Relaxed structures: SiSn

In SiSn, every Sn atom was replaced by Ga or Ge. Each began in the structure of SiSn, and the atoms and the lattice relaxed within its symmetry.

SiSn (I-4m2), unstable to distortion according to a learned potential, relaxed in r2SCAN (VASP):
{"group": "I-4m2", "cell": {"a": 5.318, "c": 3.049}, "sites": [["Si", "2a", 0, 0, 0], ["Sn", "2c", 0, 0.5, 0.25]]}

SiGa (I-4m2), unstable to distortion according to a learned potential, relaxed in r2SCAN (VASP):
{"group": "I-4m2", "cell": {"a": 4.988, "c": 2.705}, "sites": [["Ga", "2c", 0, 0.5, 0.25], ["Si", "2a", 0, 0, 0]]}

SiGa (I-4m2), unstable to distortion according to a learned potential, relaxed in PBEsol (GPAW):
{"group": "I-4m2", "cell": {"a": 4.994, "c": 2.693}, "sites": [["Ga", "2c", 0, 0.5, 0.25], ["Si", "2a", 0, 0, 0]]}

SiGa (I-4m2), unstable to distortion according to a learned potential, relaxed in LDA (CP2K):
{"group": "I-4m2", "cell": {"a": 4.935, "c": 2.669}, "sites": [["Ga", "2c", 0, 0.5, 0.25], ["Si", "2a", 0, 0, 0]]}

SiGe (I-4m2), unstable to distortion according to a learned potential, relaxed in r2SCAN (VASP):
{"group": "I-4m2", "cell": {"a": 4.929, "c": 2.783}, "sites": [["Ge", "2c", 0, 0.5, 0.25], ["Si", "2a", 0, 0, 0]]}

SiGe (I-4m2), held on the lattice of SiSn, relaxed in r2SCAN (VASP):
{"group": "I-4m2", "cell": {"a": 5.318, "c": 3.049}, "sites": [["Ge", "2c", 0, 0.5, 0.25], ["Si", "2a", 0, 0, 0]]}
